Tl2MnSnSe4 (I-42m)

Tl2MnSnSe4 was derived from Tl2MnSnTe4 (I-42m) by replacing Te by Se.

Method
The geometry is from r2SCAN (our DFT code, 500 eV cutoff) under symmetry constraints. Single-point runs followed with the hybrid HSE06 (VASP).

Computing times, on virtual CPUs of a shared Intel Xeon server
Method | k-points | One run
r2SCAN (our DFT code) | 4×3×3 | 2.9 min on 2 CPUs
r2SCAN+rVV10 (our DFT code) | 4×3×3 | 45 s on 4 CPUs
TASK (VASP) | 4×3×3 | not given
CAM-B3LYP (our DFT code) | 3×2×2 | 2.3 min on 4 CPUs
HSE06 (VASP) | 2×2×2 | not given
PBEsol+DMFT (w2dynamics) | 6×6×6 | not given
One run is the wall time to compute the 16-atom cell from scratch, at fixed geometry with those k-points, plus any analysis of its bands, orbitals and charges, which differs between methods. Semilocal runs correct the energies, forces and stresses of CAM-B3LYP (our DFT code) for a coarse k-mesh, and a single run's time leaves them out. DMFT's k-points and times are for primitive cells, which can have fewer atoms, and one run covers its bands and all the iterations of its loop.

Spin-orbit coupling is left out of the properties listed below, though the crystal holds Tl. The formation energy's elemental references include antiferromagnetic fcc Mn. Bulk Tl2MnSnSe4 was computed with one antiparallel order, which can lower its symmetry. At its relaxed geometry under PBEsol, the parallel order ends about 35 meV per magnetic atom higher, and no other order was tried.

Structure
data_Tl2MnSnSe4
_symmetry_space_group_name_H-M 'I-42m'
_symmetry_Int_Tables_number 121
_cell_length_a 8.168
_cell_length_b 8.168
_cell_length_c 6.755
_cell_angle_alpha 90
_cell_angle_beta 90
_cell_angle_gamma 90
loop_
_atom_site_label
_atom_site_fract_x
_atom_site_fract_y
_atom_site_fract_z
Mn1 0 0 0
Sn1 0 0 0.5
Se1 0.1678 0.1678 0.254
Tl1 0 0.5 0

Stability
At 0 K, r2SCAN finds no imaginary vibration at the zone centre, though the machine-learned potential MACE-MPA-0 finds it unstable, with imaginary vibration at the zone centre (down to 28i cm⁻¹).

Properties
Band gap (eV): r2SCAN gives 0.95, HSE06 gives 1.19
Formation energy (eV/atom): r2SCAN gives −0.614
Volume per atom (Å³): r2SCAN gives 28.17

In r2SCAN the gap is direct; the valence edge is mainly Se p and Tl s; the conduction edge is mainly Tl p. CAM-B3LYP typically makes a semiconductor's gap 2.5 eV too wide. The hybrid CAM-B3LYP in our DFT code disagrees on the band gap, giving 3.74 eV. PBEsol in our DFT code disagrees on the band gap, giving 0.32 eV. Dynamical mean-field theory (PBEsol+DMFT in w2dynamics; U = 6 eV and J = 0.76 eV on Mn d; a static U of 3 eV on Se p) describes the paramagnet at 600 K. Such results depend on U and J, and a gap is typically 0.6 eV off. The paramagnet is an insulator, whose states are 16% Mn d just below the gap and 0% just above. It has a gap of about 1.1 eV and unscreened d moments of up to 4.8 μB.